SbTaO4 (Pnc2)

SbTaO4 was derived from BiTaO4 (Pnc2) by replacing Bi by Sb.

Method
r2SCAN: meta-GGA DFT (our DFT code), gave the structure
HSE06: hybrid DFT (VASP), at the r2SCAN geometry
PBEsol: plane-wave DFT (our DFT code), relaxed for itself
RPA@r2SCAN: random-phase approximation (VASP), at the r2SCAN geometry

Computing times, on virtual CPUs of a shared Intel Xeon server
Method | k-points | One run
r2SCAN (our DFT code) | 5×5×5 | 2.8 min on 1 CPU
PBEsol (our DFT code) | 5×5×5 | 95 s on 1 CPU
r2SCAN+D3(BJ)-ATM (our DFT code) | 5×5×5 | 88 s on 1 CPU
TASK (VASP) | 5×5×5 | not given
sX-LDA (VASP) | 3×3×3 | not given
HSE06 (VASP) | 3×3×3 | not given
RPA@r2SCAN (VASP) | n/a | not given
HSE06+BSE (VASP) | 5×5×5 | not given
One run is the wall time to compute the 12-atom cell from scratch, at fixed geometry with those k-points, plus any analysis of its bands, orbitals and charges, which differs between methods. The time of a method with +BSE in its name includes its semilocal bands and screening, but not the run whose gap it borrows. The RPA's time for a cell covers about twenty starts of its program, on the primitive cell and several k-meshes, which count as one run.

Spin-orbit coupling is left out of the properties listed below, though the crystal holds Sb. The RPA's numerical error is about 5 meV per atom in a crystal with a clear gap and 15 in one without, or at times three times that, so it doesn't resolve smaller differences.

Structure
Orthorhombic, Pnc2 (No. 30), with a = 5.392 Å, b = 5.303 Å, c = 5.659 Å
O 4c (0.195, 0.159, 0.293), 4c (0.639, 0.253, 0.092)
Ta 2b (1/2, 0, 0.388)
Sb 2a (0, 0, 0.022)

Ta has 6 O at 1.90 to 2.27 Å; Sb has 6 O at 2.04 to 2.46 Å.

Stability
At 0 K, r2SCAN finds it unstable, with imaginary vibration at the zone centre (down to 117i cm⁻¹).

Properties
Band gap (eV): r2SCAN gives 3.22, HSE06 gives 3.93, PBEsol gives 2.72
Formation energy (eV/atom): r2SCAN gives −2.304, PBEsol gives −2.194, RPA@r2SCAN gives −2.265
Volume per atom (Å³): r2SCAN gives 13.48, PBEsol gives 13.27
Mean electronic permittivity: r2SCAN gives 5.63, PBEsol gives 6.41

In r2SCAN the gap is indirect; the valence edge is mainly O p and Sb s. Excitons were added by the Bethe-Salpeter equation (HSE06+BSE, in VASP), on PBEsol bands moved rigidly to the gap of HSE06. In tests, such excitons' binding energies lay up to 35% above those of published calculations. The ions are held still. In a polar crystal their screening weakens the real binding, at times severalfold if it is well under 1 eV. The equation's k-mesh and limited bands can put its refractive index 5% off, or 10% near the absorption edge. HSE06's gap is often 1 to 3 eV too narrow in a wide-gap crystal, and about 1 eV in a thin film, which puts the excitons too low by as much, and an index up to 15% too high. In HSE06+BSE, the lowest direct exciton's binding energy is 0.45 eV, the lowest bright exciton's energy is 3.62 eV and the mean refractive index at 589 nm is 2.67. The binding energy counts from the smallest direct gap, and that exciton is bright.